Relaxed structures: SnGe

Films of SnGe with (001) faces were cut to different thicknesses. Hydrogen caps every broken bond. The in-plane lattice was held at the bulk's, and all atoms relaxed.

SnGe (Pmma), relaxed in PBEsol (VASP):
{"group": "Pmma", "cell": {"a": 4.295, "b": 4.33, "c": 6.156}, "sites": [["Ge", "2f", 0.25, 0.5, 0.3908], ["Sn", "2e", 0.25, 0, 0.1433]]}

SnGe (Pmma), relaxed in PBE (CP2K):
{"group": "Pmma", "cell": {"a": 4.393, "b": 4.426, "c": 6.281}, "sites": [["Ge", "2f", 0.25, 0.5, 0.39], ["Sn", "2e", 0.25, 0, 0.142]]}

The (001) surface of SnGe (Pmma), 6.2 Å film, hydrogen-capped, relaxed in PBEsol (VASP):
8
Lattice="4.2945 0 0 0 4.3298 0 0 0 19.6144" pbc="T T F"
H 0.296 0 6.598
H 1.851 0 6.598
Sn 3.221 0 7.639
Ge 3.221 2.165 9.135
Ge 1.074 2.165 10.48
Sn 1.074 0 11.976
H 2.444 0 13.017
H 3.998 0 13.017

The (001) surface of SnGe (Pmma), 6.2 Å film, hydrogen-capped, relaxed in PBE (CP2K):
8
Lattice="4.393 0 0 0 4.426 0 0 0 19.6144" pbc="T T F"
H 0.273 0 6.566
H 1.924 0 6.566
Sn 3.295 0 7.6
Ge 3.295 2.213 9.119
Ge 1.098 2.213 10.495
Sn 1.098 0 12.015
H 2.469 0 13.048
H 4.12 0 13.048

The (001) surface of SnGe (Pmma), 12.3 Å film, hydrogen-capped, relaxed in PBEsol (VASP):
12
Lattice="4.2945 0 0 0 4.3298 0 0 0 25.7711" pbc="T T F"
H 0.303 0 6.6
H 1.845 0 6.6
Sn 3.221 0 7.639
Ge 3.221 2.165 9.146
Ge 1.074 2.165 10.49
Sn 1.074 0 12.004
Sn 3.221 0 13.767
Ge 3.221 2.165 15.281
Ge 1.074 2.165 16.625
Sn 1.074 0 18.132
H 2.45 0 19.171
H 3.992 0 19.171

The (001) surface of SnGe (Pmma), 12.3 Å film, hydrogen-capped, relaxed in PBE (CP2K):
12
Lattice="4.393 0 0 0 4.426 0 0 0 25.7711" pbc="T T F"
H 0.278 0 6.505
H 1.919 0 6.505
Sn 3.295 0 7.538
Ge 3.295 2.213 9.072
Ge 1.098 2.213 10.447
Sn 1.098 0 11.998
Sn 3.295 0 13.774
Ge 3.295 2.213 15.324
Ge 1.098 2.213 16.699
Sn 1.098 0 18.233
H 2.474 0 19.266
H 4.115 0 19.266

The (001) surface of SnGe (Pmma), 18.5 Å film, hydrogen-capped, relaxed in PBEsol (VASP):
16
Lattice="4.2945 0 0 0 4.3298 0 0 0 31.9277" pbc="T T F"
H 0.304 0 6.595
H 1.843 0 6.595
Sn 3.221 0 7.633
Ge 3.221 2.165 9.141
Ge 1.074 2.165 10.484
Sn 1.074 0 12
Sn 3.221 0 13.767
Ge 3.221 2.165 15.29
Ge 1.074 2.165 16.638
Sn 1.074 0 18.161
Sn 3.221 0 19.928
Ge 3.221 2.165 21.444
Ge 1.074 2.165 22.787
Sn 1.074 0 24.295
H 2.452 0 25.333
H 3.99 0 25.333

The (001) surface of SnGe (Pmma), 18.5 Å film, hydrogen-capped, relaxed in PBE (CP2K):
16
Lattice="4.393 0 0 0 4.426 0 0 0 31.9277" pbc="T T F"
H 0.279 0 6.445
H 1.918 0 6.445
Sn 3.295 0 7.477
Ge 3.295 2.213 9.012
Ge 1.098 2.213 10.387
Sn 1.098 0 11.937
Sn 3.295 0 13.718
Ge 3.295 2.213 15.274
Ge 1.098 2.213 16.653
Sn 1.098 0 18.21
Sn 3.295 0 19.991
Ge 3.295 2.213 21.541
Ge 1.098 2.213 22.916
Sn 1.098 0 24.45
H 2.475 0 25.483
H 4.114 0 25.483
